Computed properties of Cr3BP (Cmcm)

Cr3BP was modelled from Cr3CP (Cmcm) by replacing C by B.

How was it computed?
We optimised the atoms and lattice with plane-wave PBEsol in GPAW, keeping the symmetry. For comparison we relaxed it with the machine-learned potential SevenNet-0.

Computing times, on virtual CPUs of a shared Intel Xeon server
Method | k-points | One run
PBEsol (GPAW) | 11×11×4 | 2.2 min on 8 CPUs
r2SCAN (VASP) | 11×11×4 | not given
SevenNet-0 | n/a | under 1 s on 1 CPU
PBEsol+DMFT (w2dynamics) | 12×12×6 | not given
One run is the wall time to compute the 10-atom cell from scratch, at fixed geometry with those k-points, plus any analysis of its bands, orbitals and charges, which differs between methods. DMFT's k-points and times are for primitive cells, which can have fewer atoms, and one run covers its bands and all the iterations of its loop.

A machine-learned potential finds that this structure, once disturbed, distorts and gains at least 7 meV per atom. The properties listed below are for a state with no moment on Cr. The formation energy's elemental references include orthorhombic P. The density of states is a broadened average over interpolated bands, and can be 20% or more from the value at the Fermi level itself. The k-mesh alone can make changes of about 3% in the density of states, so its trend here is hardly resolved.

What does the calculation predict?
Method | Formation energy (eV/atom) | Volume per atom (Å³) | Bulk modulus (GPa) | Density of states at E_F (states/eV per atom)
PBEsol | −0.272 | 10.44 | n/a | 1.04
SevenNet-0 | −0.434 | 10.31 | 208 | n/a

It has no band gap in PBEsol, and the states at the Fermi level are mainly Cr d. Dynamical mean-field theory (PBEsol+DMFT in w2dynamics; U = 4.5 eV and J = 0.7 eV on Cr d; a static U of 2 eV on P p) describes the paramagnet at 600 K. Such results depend on U and J, and some true Mott insulators stay metals. The paramagnet is a Fermi liquid. It has a mass enhancement of 1.5 and no large unscreened d moment.

What is known of its stability?
At 0 K, SevenNet-0 finds it unstable, with imaginary vibration in a supercell of 80 atoms (down to 95i cm⁻¹).

Where are the atoms?
data_Cr3BP
_symmetry_space_group_name_H-M 'Cmcm'
_symmetry_Int_Tables_number 63
_cell_length_a 3.06
_cell_length_b 9.291
_cell_length_c 7.346
_cell_angle_alpha 90
_cell_angle_beta 90
_cell_angle_gamma 90
loop_
_atom_site_label
_atom_site_fract_x
_atom_site_fract_y
_atom_site_fract_z
B1 0 0 0
P1 0 0.2475 0.25
Cr1 0 0.0764 0.75
Cr2 0 0.6373 0.0621